Relaxed structures: Zn2GeSiN4

One point defect at a time was put into Zn2GeSiN4: Ge-on-Zn antisite (site 2 of 2); Si interstitial. The perfect cell has 32 atoms. Its lattice was held, and the atoms relaxed.

Zn2GeSiN4 (Pc), relaxed in PBEsol (VASP):
{"group": "Pc", "cell": {"a": 5.109, "b": 6.33, "c": 5.338, "beta": 90.02}, "sites": [["Ge", "2a", 0.9995, 0.3722, 0.4264], ["N", "2a", 0.1049, 0.3863, 0.0952], ["N", "2a", 0.1577, 0.1392, 0.5679], ["N", "2a", 0.6004, 0.0959, 0.8918], ["N", "2a", 0.6359, 0.3507, 0.4452], ["Si", "2a", 0.5002, 0.1217, 0.5763], ["Zn", "2a", 0.5009, 0.37, 0.0828], ["Zn", "2a", 0.9985, 0.1204, 0.9144]]}

A neutral Ge-on-Zn antisite (site 2 of 2) in Zn2GeSiN4 (Pc), 32-atom cell, relaxed in PBEsol (VASP):
32
Lattice="-5.1082 0 -5.3367 5.1103 0 -5.3387 -5.1093 -6.3305 0.001" pbc="T T T"
N -0.541 -2.43 -8.526
Zn -2.56 -2.303 -8.474
Si -2.548 -5.54 -8.413
N -5.918 -5.449 -8.391
N -3.248 -4.069 -7.761
Ge -5.113 -3.967 -7.639
Zn 0.011 -0.752 -7.553
N -3.065 -0.618 -7.367
N 2.038 -0.584 -7.421
N -5.597 -3.877 -5.854
N -0.505 -3.849 -5.892
Zn -7.636 -4.024 -5.822
Ge -2.601 -3.975 -5.689
N -0.8 -0.873 -5.702
Si 2.54 -0.843 -5.738
Si -2.542 -0.71 -5.712
N 1.888 -2.33 -5.1
Ge 0.038 -2.337 -4.958
N -3.284 -2.074 -4.976
Zn -5.093 -5.571 -4.872
Zn 0.007 -5.556 -4.904
Ge -5.119 -2.318 -4.948
N -8.169 -5.666 -4.754
N -3.188 -6.055 -4.599
N -0.528 -2.433 -3.196
Si -2.565 -5.623 -3.062
Zn -2.548 -2.324 -3.097
N -5.918 -5.435 -3.023
N -3.228 -4.126 -2.426
Ge -5.08 -3.959 -2.316
Zn 0.02 -0.749 -2.221
N -0.82 -0.868 -0.386

A neutral Si interstitial in Zn2GeSiN4 (Pc), 32-atom cell, relaxed in PBEsol (VASP):
33
Lattice="-5.1082 0 -5.3367 5.1103 0 -5.3387 -5.1093 -6.3305 0.001" pbc="T T T"
N -5.688 -5.72 -8.504
N -0.795 -2.481 -8.55
Zn -2.86 -2.3 -8.36
Si -2.776 -5.601 -8.321
N -3.456 -4.131 -7.685
Ge -5.418 -4.007 -7.672
Si -0.518 -3.92 -7.635
Zn -0.017 -0.939 -7.529
N 1.958 -0.714 -7.411
N -3.09 -0.366 -7.432
N -0.818 -3.815 -5.886
Zn -2.807 -3.982 -5.752
N -5.63 -3.91 -5.788
Si 2.505 -0.848 -5.777
Si -2.596 -0.697 -5.752
N -0.857 -0.843 -5.71
Zn -7.483 -4.005 -5.139
N -3.347 -2.143 -5.121
Zn -0.009 -5.518 -5.042
Ge -0.081 -2.351 -4.982
N 1.787 -2.218 -5.001
Ge -5.178 -2.329 -4.944
N -3.123 -5.803 -4.848
Zn -5.133 -5.588 -4.795
N -8.264 -5.815 -4.644
Si -2.29 -5.671 -3.341
Zn -2.452 -2.099 -3.305
N -0.403 -2.3 -3.189
N -6.147 -5.405 -2.984
N -2.273 -3.985 -2.975
Zn -0.019 -0.632 -2.222
Ge -3.524 -4.231 -1.696
N -0.867 -0.895 -0.416
